Relaxed structures: SnSe

A uniaxial stress strained SnSe along [010]. Positive strain is tensile. The atoms and the rest of the lattice relaxed, so that the only stress is the imposed one.

SnSe (Pnma), +0.75% uniaxial strain along [010], relaxed in rev-vdW-DF2 (Quantum ESPRESSO):
{"group": "Pnma", "cell": {"a": 11.73, "b": 4.237, "c": 4.415}, "sites": [["Se", "4c", 0.1438, 0.25, 0.5244], ["Sn", "4c", 0.1216, 0.75, 0.1015]]}

SnSe (Pnma), +1.5% uniaxial strain along [010], relaxed in rev-vdW-DF2 (Quantum ESPRESSO):
{"group": "Pnma", "cell": {"a": 11.733, "b": 4.269, "c": 4.388}, "sites": [["Se", "4c", 0.1435, 0.25, 0.5236], ["Sn", "4c", 0.1222, 0.75, 0.0988]]}

SnSe (Pnma), +2.25% uniaxial strain along [010], relaxed in rev-vdW-DF2 (Quantum ESPRESSO):
{"group": "Pnma", "cell": {"a": 11.735, "b": 4.3, "c": 4.362}, "sites": [["Se", "4c", 0.1428, 0.25, 0.5231], ["Sn", "4c", 0.123, 0.75, 0.0961]]}

SnSe (Pnma), +2.25% uniaxial strain along [010], other dimensions held, relaxed in rev-vdW-DF2 (Quantum ESPRESSO):
{"group": "Pnma", "cell": {"a": 11.723, "b": 4.3, "c": 4.442}, "sites": [["Se", "4c", 0.1435, 0.25, 0.5215], ["Sn", "4c", 0.1224, 0.75, 0.1049]]}
